Relaxed structures: ZrW2

In ZrW2, one W atom in 16 was replaced by V or Nb. All runs used one cell of 24 atoms, in which the atoms and the lattice relaxed.

V substituting for W in ZrW2 (Fd-3m), 1 in 16, relaxed in r2SCAN (VASP):
{"group": "R-3m", "cell": {"a": 10.781, "c": 13.176}, "sites": [["V", "3b", 0, 0, 0.5], ["W", "9d", 0, 0.5, 0.5], ["W", "18f", 0, 0.2504, 0], ["W", "18h", 0.0827, 0.1654, 0.6653], ["Zr", "6c", 0, 0, 0.1253], ["Zr", "18h", 0.0001, 0.5001, 0.125]]}

V substituting for W in ZrW2 (Fd-3m), 1 in 16, relaxed in PBE (Quantum ESPRESSO):
{"group": "R-3m", "cell": {"a": 10.804, "c": 13.199}, "sites": [["V", "3b", 0, 0, 0.5], ["W", "9d", 0, 0.5, 0.5], ["W", "18f", 0, 0.2505, 0], ["W", "18h", 0.0827, 0.1654, 0.6651], ["Zr", "6c", 0, 0, 0.1253], ["Zr", "18h", 0, 0.5, 0.1249]]}

Nb substituting for W in ZrW2 (Fd-3m), 1 in 16, relaxed in r2SCAN (VASP):
{"group": "R-3m", "cell": {"a": 10.804, "c": 13.278}, "sites": [["Nb", "3b", 0, 0, 0.5], ["W", "9d", 0, 0.5, 0.5], ["W", "18f", 0, 0.2501, 0], ["W", "18h", 0.0835, 0.167, 0.6683], ["Zr", "6c", 0, 0, 0.1242], ["Zr", "18h", 0.0015, 0.5008, 0.8749]]}

Nb substituting for W in ZrW2 (Fd-3m), 1 in 16, relaxed in PBE (Quantum ESPRESSO):
{"group": "R-3m", "cell": {"a": 10.826, "c": 13.302}, "sites": [["Nb", "3b", 0, 0, 0.5], ["W", "9d", 0, 0.5, 0.5], ["W", "18f", 0, 0.2501, 0], ["W", "18h", 0.0835, 0.1669, 0.6682], ["Zr", "6c", 0, 0, 0.1242], ["Zr", "18h", 0.0015, 0.5008, 0.8749]]}
